Relaxed structures: NbCoGe

In NbCoGe, a fraction x of the Co atoms was replaced by Pt. Every composition used one cell of 12 atoms with 4 of these sites, and the atoms and the lattice relaxed.

Nb4Co3PtGe4 (Pm), relaxed in PBEsol (VASP):
{"group": "Pm", "cell": {"a": 6.32, "b": 3.748, "c": 7.207, "beta": 90.72}, "sites": [["Co", "1a", 0.1426, 0, 0.4392], ["Co", "1b", 0.3562, 0.5, 0.9392], ["Co", "1b", 0.8636, 0.5, 0.5571], ["Ge", "1a", 0.2579, 0, 0.1237], ["Ge", "1a", 0.7736, 0, 0.3931], ["Ge", "1b", 0.2288, 0.5, 0.6214], ["Ge", "1b", 0.7377, 0.5, 0.8599], ["Nb", "1a", 0.0296, 0, 0.8155], ["Nb", "1a", 0.5181, 0, 0.6769], ["Nb", "1b", 0.4708, 0.5, 0.3266], ["Nb", "1b", 0.9761, 0.5, 0.1837], ["Pt", "1a", 0.6449, 0, 0.0636]]}

Nb2CoPtGe2 (Pmc21), relaxed in PBEsol (VASP):
{"group": "Pmc2_1", "cell": {"a": 3.793, "b": 7.3, "c": 6.376}, "sites": [["Co", "2a", 0, 0.3049, 0.1407], ["Ge", "2a", 0, 0.3921, 0.7658], ["Ge", "2b", 0.5, 0.1402, 0.2373], ["Nb", "2a", 0, 0.0775, 0.5287], ["Nb", "2b", 0.5, 0.4284, 0.4758], ["Pt", "2b", 0.5, 0.1861, 0.8517]]}

Nb4CoPt3Ge4 (Pm), relaxed in PBEsol (VASP):
{"group": "Pm", "cell": {"a": 6.403, "b": 3.857, "c": 7.4, "beta": 90.4}, "sites": [["Co", "1a", 0.3551, 0, 0.0537], ["Ge", "1a", 0.2438, 0, 0.3556], ["Ge", "1a", 0.7285, 0, 0.1273], ["Ge", "1b", 0.2643, 0.5, 0.889], ["Ge", "1b", 0.7585, 0.5, 0.6267], ["Nb", "1a", 0.4648, 0, 0.6747], ["Nb", "1a", 0.9761, 0, 0.8332], ["Nb", "1b", 0.0305, 0.5, 0.1717], ["Nb", "1b", 0.5253, 0.5, 0.3236], ["Pt", "1a", 0.8517, 0, 0.4404], ["Pt", "1b", 0.1548, 0.5, 0.5646], ["Pt", "1b", 0.6466, 0.5, 0.9395]]}
